Computed properties of Mg7Pb (P-6m2)

This crystal was built from Mg7In (P-6m2) by replacing In by Sn, then replacing Sn by Pb.

r2SCAN: meta-GGA DFT (VASP), gave the structure
HSE06: hybrid DFT (VASP), relaxed for itself
PBEsol: plane-wave DFT (VASP), relaxed for itself
MACE-MPA-0: machine-learned potential, relaxed for itself

Computing times, on virtual CPUs of a shared Intel Xeon server
Method | k-points | One run
r2SCAN (VASP) | 7×7×7 | 2.2 min on 1 CPU
PBEsol (VASP) | 7×7×7 | 54 s on 1 CPU
OFR2 (VASP) | 7×7×7 | 2.6 min on 1 CPU
SCAN (VASP) | 7×7×7 | 3.5 min on 1 CPU
HSE06 (VASP) | 6×6×6 | 5 min on 16 CPUs
MACE-MPA-0 | n/a | under 1 s on 1 CPU
One run is the wall time to compute the 8-atom cell from scratch, at fixed geometry with those k-points, plus any analysis of its bands, orbitals and charges, which differs between methods. HSE06 (VASP) takes its exact exchange from every second k-point along each axis.

r2SCAN: This metal's shear constants change too much with the k-mesh or smearing to give. HSE06 tends to make a metal's bands too wide and its moments too large, so a GGA is often nearer to measurement. The density of states is a broadened average over interpolated bands, and can be 20% or more from the value at the Fermi level itself.

data_Mg7Pb
_symmetry_space_group_name_H-M 'P-6m2'
_symmetry_Int_Tables_number 187
_cell_length_a 6.324
_cell_length_b 6.324
_cell_length_c 5.321
_cell_angle_alpha 90
_cell_angle_beta 90
_cell_angle_gamma 120
loop_
_atom_site_label
_atom_site_fract_x
_atom_site_fract_y
_atom_site_fract_z
Mg1 0.6667 0.3333 0
Mg2 0.1696 0.3391 0
Mg3 0.5006 0.0013 0.5
Pb1 0 0 0.5

Property | Method and value
Formation energy (eV/atom) | r2SCAN gives −0.024, HSE06 gives −0.037, PBEsol gives −0.030, MACE-MPA-0 gives −0.016
Volume per atom (Å³) | r2SCAN gives 23.03, HSE06 gives 23.30, PBEsol gives 23.07, MACE-MPA-0 gives 23.57
Bulk modulus (GPa) | r2SCAN gives 41, PBEsol gives 39, MACE-MPA-0 gives 37
Density of states at E_F (states/eV per atom) | r2SCAN gives 0.42, HSE06 gives 0.30, PBEsol gives 0.43
Highest phonon at Γ (cm⁻¹) | PBEsol gives 246, MACE-MPA-0 gives 216

It has no band gap in r2SCAN, and the states at the Fermi level are mainly Mg s and Mg p. It has none in HSE06 either.

At 0 K, PBEsol finds no imaginary vibration at the zone centre.